Relaxed structures: Zn2HfSnO6

In Zn2HfSnO6, every Sn atom was replaced by Si, Ge or Pb. Each began in the structure of Zn2HfSnO6, and the atoms and the lattice relaxed within its symmetry.

Zn2HfSiO6 (R3), relaxed in PBEsol (GPAW):
{"group": "R3", "cell": {"a": 5.063, "c": 13.506}, "sites": [["Hf", "3a", 0, 0, 0.9993], ["O", "9b", 0.0254, 0.7284, 0.5861], ["O", "9b", 0.0558, 0.3512, 0.0976], ["Si", "3a", 0, 0, 0.5038], ["Zn", "3a", 0, 0, 0.2179], ["Zn", "3a", 0, 0, 0.7308]]}

Zn2HfGeO6 (R3), held on the lattice of Zn2HfSnO6, relaxed in PBEsol (GPAW):
{"group": "R3", "cell": {"a": 5.272, "c": 14.186}, "sites": [["Ge", "3a", 0, 0, 0.4997], ["Hf", "3a", 0, 0, 0.9998], ["O", "9b", 0.0061, 0.3771, 0.2421], ["O", "9b", 0.0438, 0.7043, 0.0906], ["Zn", "3a", 0, 0, 0.2156], ["Zn", "3a", 0, 0, 0.7841]]}
